Relaxed structures: Al2O3

One point defect at a time was put into Al2O3: O vacancy (site 1 of 9); O vacancy (site 3 of 9); Al vacancy (site 5 of 6). The perfect cell has 30 atoms. Its lattice was held, and the atoms relaxed.

Al2O3 (Pm), relaxed in HSE06:
{"group": "Pm", "cell": {"a": 7.198, "b": 3.044, "c": 7.585, "beta": 90.61}, "sites": [["Al", "1a", 0.5734, 0, 0.456], ["Al", "1a", 0.6182, 0, 0.8973], ["Al", "1a", 0.9976, 0, 0.9996], ["Al", "1a", 0.998, 0, 0.6149], ["Al", "1b", 0.3113, 0.5, 0.7574], ["Al", "1b", 0.7963, 0.5, 0.2464], ["O", "1a", 0.1888, 0, 0.8513], ["O", "1a", 0.4603, 0, 0.6552], ["O", "1a", 0.743, 0, 0.1097], ["O", "1a", 0.832, 0, 0.4287], ["O", "1a", 0.8428, 0, 0.7977], ["O", "1b", 0.0178, 0.5, 0.1222], ["O", "1b", 0.1202, 0.5, 0.5846], ["O", "1b", 0.502, 0.5, 0.919], ["O", "1b", 0.5564, 0.5, 0.3477]]}

Al2O3 (Pm), relaxed in PBEsol:
{"group": "Pm", "cell": {"a": 7.221, "b": 3.053, "c": 7.59, "beta": 90.78}, "sites": [["Al", "1a", 0.3109, 0, 0.7568], ["Al", "1a", 0.7977, 0, 0.2474], ["Al", "1b", 0.0002, 0.5, 0.6159], ["Al", "1b", 0.5752, 0.5, 0.4575], ["Al", "1b", 0.6162, 0.5, 0.8968], ["Al", "1b", 0.9959, 0.5, 0.9994], ["O", "1a", 0.0194, 0, 0.1226], ["O", "1a", 0.1224, 0, 0.5812], ["O", "1a", 0.4989, 0, 0.9222], ["O", "1a", 0.5566, 0, 0.3481], ["O", "1b", 0.186, 0.5, 0.8485], ["O", "1b", 0.461, 0.5, 0.6573], ["O", "1b", 0.7432, 0.5, 0.1095], ["O", "1b", 0.8337, 0.5, 0.4282], ["O", "1b", 0.8409, 0.5, 0.7963]]}

A neutral O vacancy (site 1 of 9) in Al2O3 (Pm), 30-atom cell, relaxed in HSE06:
29
Lattice="0 -6.0882 0 7.1976 0 -0.0026 -0.0782 3.0441 7.5842" pbc="T T T"
Al 0.09 0 0.068
Al 0.21 -3.044 0.298
O 5.531 -3.044 0.726
O 5.386 0 0.839
O 0.217 -4.614 1.107
O 0.217 -1.475 1.107
Al 5.728 -4.591 1.904
Al 5.728 -1.497 1.904
O 3.939 -4.559 2.507
O 3.939 -1.53 2.507
O 5.872 -3.044 3.231
O 5.857 0 3.256
Al 3.974 -3.044 3.351
Al 3.969 0 3.357
O 0.663 -1.501 4.545
O 0.663 1.501 4.545
Al 7.035 -3.044 4.648
O 3.09 -3.044 4.811
O 3.018 0 4.782
Al 6.897 0 4.832
Al 2.17 -1.514 5.701
Al 2.17 1.514 5.701
O 6.069 -3.044 6.123
O 1.42 -3.044 6.589
O 1.272 0 6.568
Al 4.662 0 6.626
Al 4.44 -3.044 6.84
O 3.681 -1.474 6.79
O 3.681 1.474 6.79

A neutral O vacancy (site 1 of 9) in Al2O3 (Pm), 30-atom cell, relaxed in PBEsol:
29
Lattice="0 -6.1064 0 7.2207 0 -0.013 -0.0895 3.0532 7.5897" pbc="T T T"
Al 0.055 0 0.051
Al 0.173 -3.053 0.27
O 5.526 -3.053 0.718
O 5.393 0 0.813
O 0.213 -4.627 1.09
O 0.213 -1.48 1.09
Al 5.742 -4.605 1.888
Al 5.742 -1.502 1.888
O 3.951 -4.572 2.525
O 3.951 -1.534 2.525
O 5.912 -3.053 3.214
O 5.896 0 3.242
Al 4.02 -3.053 3.38
Al 4.007 0 3.381
O 0.695 -1.504 4.512
O 0.695 1.504 4.512
Al 7.081 -3.053 4.638
O 3.06 0 4.825
Al 6.943 0 4.825
O 3.164 -3.053 4.876
Al 2.166 -1.516 5.715
Al 2.166 1.516 5.715
O 6.055 -3.053 6.086
O 1.237 0 6.539
O 1.379 -3.053 6.557
Al 4.628 0 6.618
Al 4.409 -3.053 6.798
O 3.642 -1.473 6.847
O 3.642 1.473 6.847

A neutral O vacancy (site 1 of 9) in Al2O3 (Pm), 30-atom cell, relaxed in r2SCAN:
29
Lattice="0 -6.0859 0 7.2025 0 -0.0061 -0.0819 3.0429 7.5869" pbc="T T T"
Al 0.104 0 0.078
Al 0.223 -3.043 0.307
O 5.541 -3.043 0.724
O 5.397 0 0.84
O 0.226 -4.612 1.122
O 0.226 -1.474 1.122
Al 5.731 -4.588 1.905
Al 5.731 -1.498 1.905
O 3.931 -4.557 2.489
O 3.931 -1.529 2.489
O 5.863 -3.043 3.23
Al 3.956 -3.043 3.338
Al 3.952 0 3.344
O 5.849 0 3.258
O 0.656 -1.5 4.548
O 0.656 1.5 4.548
Al 7.029 -3.043 4.641
O 3.075 -3.043 4.799
O 3.004 0 4.771
Al 6.888 0 4.83
Al 2.17 -1.513 5.701
Al 2.17 1.513 5.701
O 6.078 -3.043 6.127
O 1.431 -3.043 6.604
O 1.283 0 6.581
Al 4.676 0 6.628
Al 4.449 -3.043 6.845
O 3.69 -1.473 6.783
O 3.69 1.473 6.783

A neutral O vacancy (site 3 of 9) in Al2O3 (Pm), 30-atom cell, relaxed in HSE06:
29
Lattice="0 -6.0882 0 7.1976 0 -0.0026 -0.0782 3.0441 7.5842" pbc="T T T"
Al 0.108 0 0.026
O 5.347 -3.044 0.815
O 0.107 -4.576 0.955
O 0.107 -1.512 0.955
Al 5.691 -4.576 1.849
Al 5.691 -1.513 1.849
O 3.943 -4.585 2.556
O 3.943 -1.503 2.556
O 5.925 0 3.202
O 5.878 -3.044 3.275
Al 4 -3.044 3.375
Al 4.056 0 3.414
O 0.755 -1.532 4.473
O 0.755 1.532 4.473
Al 7.11 0 4.643
Al 7.054 -3.044 4.685
O 3.053 -3.044 4.778
O 3.272 0 4.946
Al 2.218 -1.569 5.715
Al 2.218 1.569 5.715
O 6.031 0 6.045
O 6.045 -3.044 6.184
O 1.382 -3.044 6.528
O 1.358 0 6.497
Al 4.396 0 6.758
O 3.628 -1.57 6.906
O 3.628 1.57 6.906
Al 4.536 -3.044 7.196
Al -0.071 0 7.568

A neutral O vacancy (site 3 of 9) in Al2O3 (Pm), 30-atom cell, relaxed in PBEsol:
29
Lattice="0 -6.1064 0 7.2207 0 -0.013 -0.0895 3.0532 7.5897" pbc="T T T"
Al 0.085 0 0.025
O 5.369 -3.053 0.805
O 0.123 -4.588 0.959
O 0.123 -1.519 0.959
Al 5.724 -4.586 1.854
Al 5.724 -1.52 1.854
O 3.957 -4.6 2.554
O 3.957 -1.507 2.554
O 5.956 0 3.194
O 5.91 -3.053 3.263
Al 4.024 -3.053 3.383
Al 4.081 0 3.423
O 0.77 -1.538 4.442
O 0.77 1.538 4.442
Al 7.149 0 4.649
Al 7.09 -3.053 4.692
O 3.07 -3.053 4.795
O 3.283 0 4.962
Al 2.212 -1.574 5.707
Al 2.212 1.574 5.707
O 6.024 0 6.03
O 6.029 -3.053 6.168
O 1.338 -3.053 6.495
O 1.324 0 6.465
Al 4.384 0 6.756
O 3.597 -1.573 6.937
O 3.597 1.573 6.937
Al 4.524 -3.053 7.204
Al 7.124 0 7.557

A neutral O vacancy (site 3 of 9) in Al2O3 (Pm), 30-atom cell, relaxed in r2SCAN:
29
Lattice="0 -6.0859 0 7.2025 0 -0.0061 -0.0819 3.0429 7.5869" pbc="T T T"
Al 0.108 0 0.033
O 5.354 -3.043 0.81
O 0.115 -4.574 0.965
O 0.115 -1.512 0.965
Al 5.694 -4.575 1.845
Al 5.694 -1.511 1.845
O 3.936 -4.583 2.546
O 3.936 -1.503 2.546
O 5.921 0 3.197
O 5.875 -3.043 3.272
Al 3.992 -3.043 3.37
Al 4.045 0 3.408
O 0.754 -1.531 4.472
O 0.754 1.531 4.472
Al 7.107 0 4.631
Al 7.053 -3.043 4.679
O 3.052 -3.043 4.78
O 3.272 0 4.946
Al 2.217 -1.568 5.721
Al 2.217 1.568 5.721
O 6.037 0 6.042
O 6.047 -3.043 6.181
O 1.381 -3.043 6.536
O 1.364 0 6.508
Al 4.4 0 6.756
O 3.63 -1.57 6.91
O 3.63 1.57 6.91
Al 4.541 -3.043 7.197
Al -0.067 0 7.575

A neutral Al vacancy (site 5 of 6) in Al2O3 (Pm), 30-atom cell, spin-polarized, relaxed in HSE06:
29
Lattice="0 -6.0882 0 7.1976 0 -0.0026 -0.0782 3.0441 7.5842" pbc="T T T"
O 0.304 -4.566 0.836
O 5.419 -2.918 0.777
O 5.419 -0.126 0.777
O 0.047 -1.522 0.935
Al 5.692 -1.522 2.105
O 3.866 -1.522 2.573
O 3.607 -4.566 2.655
O 5.853 -2.882 3.347
O 5.853 -0.162 3.347
Al 4.03 -3.086 3.366
Al 4.03 0.041 3.366
O 0.836 -1.522 4.499
O 0.789 1.522 4.503
Al 7.082 -3.032 4.586
Al 7.082 -0.012 4.586
O 3.308 -3.018 4.992
O 3.308 -0.026 4.992
Al 2.222 -1.522 5.771
Al 2.202 1.522 5.753
O 6.062 -3.056 6.064
O 6.062 0.012 6.064
O 1.389 -3.044 6.563
O 1.389 0 6.563
Al 4.381 -3.048 6.667
Al 4.381 0.004 6.667
O 3.594 1.522 6.944
O 3.634 -1.522 7.006
Al -0.07 0.019 7.54
Al -0.07 3.025 7.54

A neutral Al vacancy (site 5 of 6) in Al2O3 (Pm), 30-atom cell, spin-polarized, relaxed in PBEsol:
29
Lattice="0 -6.1064 0 7.2207 0 -0.013 -0.0895 3.0532 7.5897" pbc="T T T"
Al 7.202 -3.048 -0.011
Al 7.202 -0.005 -0.011
O 0.296 -4.58 0.81
O 5.457 -2.913 0.778
O 5.457 -0.141 0.778
O 0.186 -1.527 0.964
Al 5.734 -1.527 2.001
O 3.867 -1.527 2.543
O 3.627 -4.58 2.676
O 5.878 -2.865 3.341
O 5.878 -0.189 3.341
Al 4.066 -3.058 3.377
Al 4.066 0.005 3.377
O 0.842 -1.527 4.461
O 0.789 1.527 4.455
Al 7.113 -3.039 4.609
Al 7.113 -0.015 4.609
O 3.285 -3.037 4.974
O 3.285 -0.016 4.974
Al 2.21 -1.527 5.742
Al 2.207 1.527 5.723
O 6.042 -3.061 6.044
O 6.042 0.008 6.044
O 1.332 -3.065 6.498
O 1.332 0.012 6.498
Al 4.408 -3.062 6.779
Al 4.408 0.009 6.779
O 3.585 -1.527 6.998
O 3.552 1.527 6.971

A neutral Al vacancy (site 5 of 6) in Al2O3 (Pm), 30-atom cell, spin-polarized, relaxed in r2SCAN:
29
Lattice="0 -6.0859 0 7.2025 0 -0.0061 -0.0819 3.0429 7.5869" pbc="T T T"
O 0.294 -4.564 0.834
O 5.43 -2.923 0.779
O 5.43 -0.12 0.779
O 0.113 -1.521 0.957
Al 5.707 -1.521 2.056
O 3.609 -4.564 2.636
O 3.861 -1.521 2.553
O 5.853 -2.877 3.341
O 5.853 -0.166 3.341
Al 4.044 -3.064 3.367
Al 4.044 0.021 3.367
O 0.829 -1.521 4.491
O 0.789 1.521 4.491
Al 7.081 -3.033 4.586
Al 7.081 -0.01 4.586
O 3.294 -3.033 4.974
O 3.294 -0.01 4.974
Al 2.21 -1.521 5.764
Al 2.203 1.521 5.751
O 6.056 -3.056 6.06
O 6.056 0.013 6.06
O 1.373 -3.047 6.553
O 1.373 0.004 6.553
Al 4.397 -3.046 6.72
Al 4.397 0.003 6.72
O 3.611 -1.521 6.988
O 3.588 1.521 6.959
Al -0.081 0.01 7.57
Al -0.081 3.032 7.57
